Magnetic moments of CaNiIn4 (Cmcm)

The starting structure is Materials Project mp-672194.

VASP relaxed the atoms and the lattice in PBE, with PBE PAW potentials (Ca_pv, Ni_pv, In_d), a 520 eV cutoff, Gaussian smearing of 0.1 eV and 6×4×6 k-points along the computed cell's own vectors. The spins are collinear and spin–orbit coupling is left out, so no moment has an orbital part. An atom's moment is the part within a sphere round it, so the atoms' moments needn't add up to the cell's.

Computing times, on virtual CPUs of a shared server
Method | k-points | Work | Runs | Total CPU time
PBE (VASP) | 6×4×6 | 1 cell of 12 atoms, relaxed | 7 | 12 h
A total includes any relaxation, mostly from another method's geometry, and further runs for band edges, spin states, other properties or references, whose cells and meshes can differ.

The PBE formation energy is against the pure elements, each relaxed by the same method, and has no fitted corrections. In a test on known compounds, such values lay typically 0.05 eV per atom from measured enthalpies, and over 0.18 in one case of ten. It doesn't show whether the crystal is stable against other compounds.

Net spin moment of the 12-atom cell: PBE gives 0.00 μB
Formation energy: PBE gives −0.301 eV/atom
Volume: PBE gives 23.09 Å³ per atom

In PBE the state given has no atom with a moment of 0.1 μB or more, and no gap or one of under 0.1 eV. Its spins started with sizes of 1.5 μB on Ni. The crystal was first relaxed from a start with parallel spins, and two other patterns of signs were then tried at that geometry. Both ended with much the same moments as the first. An order that wasn't tried may lie lower. The relaxation kept the symmetry of the atoms and their starting spins. Any distortions of under 0.02 Å were then averaged out.

The crystal is orthorhombic, Cmcm (No. 63), with a = 4.463 Å, b = 16.799 Å, c = 7.390 Å. These and the sites are of the conventional cell, and the computed one has 12 atoms.

Element | Site | Position | Spin moment in PBE (μB)
Ca | 4c | 0, 0.6255, 1/4 | 0.00
Ni | 4c | 0, 0.2738, 1/4 | 0.00
In | 8f | 0, 0.1877, 0.5477 | 0.00
In | 4c | 0, 0.4283, 1/4 | 0.00
In | 4a | 0, 0, 0 | 0.00

The measured lattice constant a is 4.401 Å (Crystallography Open Database entry 1528112, 1993), while PBE gives 4.463 Å. The measured lattice constant b is 16.549 Å (Crystallography Open Database entry 1528112, 1993), while PBE gives 16.799 Å. The measured lattice constant c is 7.294 Å (Crystallography Open Database entry 1528112, 1993), while PBE gives 7.390 Å.